Computed properties of TiNb3Ru4 (P4/mmm)

The starting structure is that of NbRu (Pm-3m), with 1/4 of the Nb replaced by Ti in one ordered arrangement.

PBE: plane-wave DFT (VASP), gave the structure
SevenNet-0: machine-learned potential, relaxed for itself

Computing times, on virtual CPUs of a shared server
Method | k-points | One run
PBE (VASP) | 6×6×12 | not given
r2SCAN (Quantum ESPRESSO) | 6×6×12 | 5.7 min on 8 CPUs
SevenNet-0 | n/a | under 1 s on 1 CPU
One run is the wall time to compute the 8-atom cell from scratch, at fixed geometry with those k-points, plus any analysis of its bands, orbitals and charges, which differs between methods.

The density of states is a broadened average over interpolated bands, and can be 20% or more from the value at the Fermi level itself.

data_TiNb3Ru4
_symmetry_space_group_name_H-M 'P4/mmm'
_symmetry_Int_Tables_number 123
_cell_length_a 6.361
_cell_length_b 6.361
_cell_length_c 3.083
_cell_angle_alpha 90
_cell_angle_beta 90
_cell_angle_gamma 90
loop_
_atom_site_label
_atom_site_fract_x
_atom_site_fract_y
_atom_site_fract_z
Ti1 0 0 0
Nb1 0 0.5 0
Nb2 0.5 0.5 0
Ru1 0.2394 0.2394 0.5

Method | Formation energy (eV/atom) | Volume per atom (Å³) | Bulk modulus (GPa) | Density of states at E_F (states/eV per atom)
PBE | −0.332 | 15.60 | n/a | 1.13
SevenNet-0 | −0.355 | 15.80 | 231 | n/a

It has no band gap in PBE, and the states at the Fermi level are mainly Ru d and Nb d.

At 0 K, SevenNet-0 finds no imaginary vibration in a supercell of 16 atoms.